Relaxed structures: Ru4Zn2GaGe

One point defect at a time was put into Ru4Zn2GaGe: Ga vacancy; Ge-on-Ru antisite. The perfect cell has 32 atoms. Its lattice was held, and the atoms relaxed.

Ru4Zn2GaGe (P4/mmm), relaxed in PBEsol:
{"group": "P4/mmm", "cell": {"a": 4.213, "c": 5.964}, "sites": [["Ga", "1b", 0, 0, 0.5], ["Ge", "1c", 0.5, 0.5, 0], ["Ru", "4i", 0, 0.5, 0.246], ["Zn", "1a", 0, 0, 0], ["Zn", "1d", 0.5, 0.5, 0.5]]}

A neutral Ga vacancy in Ru4Zn2GaGe (P4/mmm), 32-atom cell, relaxed in r2SCAN:
{"group": "I4/mmm", "cell": {"a": 8.457, "c": 11.969}, "sites": [["Ga", "2b", 0, 0, 0.5], ["Ga", "4c", 0, 0.5, 0], ["Ge", "8f", 0.25, 0.25, 0.25], ["Ru", "16n", 0, 0.2445, 0.1231], ["Ru", "16n", 0, 0.2508, 0.3717], ["Zn", "4d", 0, 0.5, 0.25], ["Zn", "4e", 0, 0, 0.2486], ["Zn", "8h", 0.25, 0.25, 0]]}

A neutral Ga vacancy in Ru4Zn2GaGe (P4/mmm), 32-atom cell, relaxed in PBEsol:
{"group": "I4/mmm", "cell": {"a": 8.427, "c": 11.929}, "sites": [["Ga", "2b", 0, 0, 0.5], ["Ga", "4c", 0, 0.5, 0], ["Ge", "8f", 0.25, 0.25, 0.25], ["Ru", "16n", 0, 0.2443, 0.1231], ["Ru", "16n", 0, 0.2507, 0.3719], ["Zn", "4d", 0, 0.5, 0.25], ["Zn", "4e", 0, 0, 0.2486], ["Zn", "8h", 0.2498, 0.2498, 0]]}

A neutral Ge-on-Ru antisite in Ru4Zn2GaGe (P4/mmm), 32-atom cell, relaxed in r2SCAN:
32
Lattice="0 8.4572 0 -8.4572 0 0 4.2286 4.2286 5.9845" pbc="T T T"
Zn -4.229 4.223 0.018
Ge -6.359 6.343 0.013
Ge -2.098 6.343 0.013
Zn -4.229 8.462 0.018
Ge 0 2.114 1.44
Ru -4.229 6.343 1.442
Ru -4.229 2.114 1.506
Ru -6.403 4.165 1.472
Ru -2.054 4.165 1.472
Ru 0 6.343 1.486
Ru -6.403 8.521 1.472
Ru -2.054 8.521 1.472
Ga -4.229 4.267 2.988
Zn -6.293 6.343 2.982
Zn -2.164 6.343 2.982
Ga -4.229 8.419 2.988
Zn -6.319 10.571 3.022
Zn -2.138 10.571 3.022
Ga 0 4.303 3.063
Ga 0 8.382 3.063
Ru -2.116 4.212 4.51
Ru 2.116 4.212 4.51
Ru 0 6.343 4.462
Ru -2.116 8.474 4.51
Ru 2.116 8.474 4.51
Ru -4.229 10.571 4.467
Ru 0 10.571 4.503
Ru -4.229 6.343 4.68
Ge -1.96 6.343 5.889
Ge 1.96 6.343 5.889
Zn -4.229 8.532 5.945
Zn -4.229 12.61 5.945

A neutral Ge-on-Ru antisite in Ru4Zn2GaGe (P4/mmm), 32-atom cell, relaxed in PBEsol:
32
Lattice="0 8.4266 0 -8.4266 0 0 4.2133 4.2133 5.9645" pbc="T T T"
Zn -4.213 4.204 0.016
Ge -6.338 6.32 0.014
Ge -2.089 6.32 0.014
Zn -4.213 8.436 0.016
Ge 0 2.107 1.43
Ru -4.213 6.32 1.434
Ru -4.213 2.107 1.508
Ru -6.372 4.157 1.467
Ru -2.054 4.157 1.467
Ru 0 6.32 1.485
Ru -6.372 8.483 1.467
Ru -2.054 8.483 1.467
Ga -4.213 4.255 2.978
Ga 0 4.279 3.047
Zn -6.271 6.32 2.974
Zn -2.155 6.32 2.974
Ga -4.213 8.385 2.978
Ga 0 8.361 3.047
Zn -2.122 10.533 3.008
Zn 2.122 10.533 3.008
Ru 0 6.32 4.445
Ru -4.213 10.533 4.448
Ru -2.108 4.195 4.494
Ru 2.108 4.195 4.494
Ru -2.108 8.445 4.494
Ru 2.108 8.445 4.494
Ru 0 10.533 4.5
Ru -4.213 6.32 4.654
Ge -1.959 6.32 5.875
Ge 1.959 6.32 5.875
Zn -4.213 8.499 5.928
Zn -4.213 12.568 5.928
